Computed properties of ZrNb3Ta2Au4 (Amm2)

ZrNb3Ta2Au4 was derived from Nb2VAu2 (I4/mmm) by replacing V by Ta, then replacing 25% of the Nb by Zr in an ordered pattern.

The DFT code relaxed the cell in r2SCAN, with the DFT code's soft PAW datasets, plane waves to 500 eV, Gaussian smearing of 0.1 eV. A copy was also relaxed with the hybrid HSE06 and PBEsol.

Computing times, on virtual CPUs of a shared AMD EPYC server
Method | k-points | One run
r2SCAN | 7×7×7 | 2.2 min on 1 CPU
PBEsol | 7×7×7 | 96 s on 1 CPU
r2SCAN+SOC | 7×7×7 | 2.1 min on 4 CPUs
HSE06 | 7×7×7 | 78 s on 12 CPUs
HSE12 | 7×7×7 | 85 s on 12 CPUs
One run is the wall time to compute the 10-atom cell from scratch, at fixed geometry with those k-points, plus any analysis of its bands, orbitals and charges, which differs between methods.

HSE06 tends to make a metal's bands too wide and its moments too large, so a GGA is often nearer to measurement. The density of states is a broadened average over interpolated bands, and can be 20% or more from the value at the Fermi level itself.

The crystal is orthorhombic (Amm2). Its primitive cell in JSON:
{"lattice_angstrom": [[-3.4202, -3.4202, 0.0], [-3.4219, 3.4219, 0.0], [1.7109, -1.7109, -7.7202]], "species": ["Ta", "Ta", "Zr", "Nb", "Nb", "Nb", "Au", "Au", "Au", "Au"], "fractional": [[0.0, 0.9968, 0.9936], [0.5, 0.4975, 0.995], [0.5, 0.1054, 0.2109], [0.0, 0.5991, 0.1982], [0.5, 0.8983, 0.7966], [0.0, 0.3993, 0.7987], [0.5, 0.3024, 0.6048], [0.0, 0.7999, 0.5998], [0.5, 0.7006, 0.4011], [0.0, 0.2007, 0.4013]]}

Property | r2SCAN | HSE06 | PBEsol
Formation energy (eV/atom) | −0.235 | −0.221 | −0.234
Volume per atom (Å³) | 18.07 | 17.97 | 17.64
Bulk modulus (GPa) | n/a | n/a | 189
Density of states within 0.4 eV of E_F (states/eV per atom) | 0.65 | 0.52 | 0.68

It has no band gap in r2SCAN, and the states at the Fermi level are mainly Nb d and Ta d. It has none in HSE06 or HSE12 either.

At 0 K, PBEsol finds no imaginary vibration at the zone centre.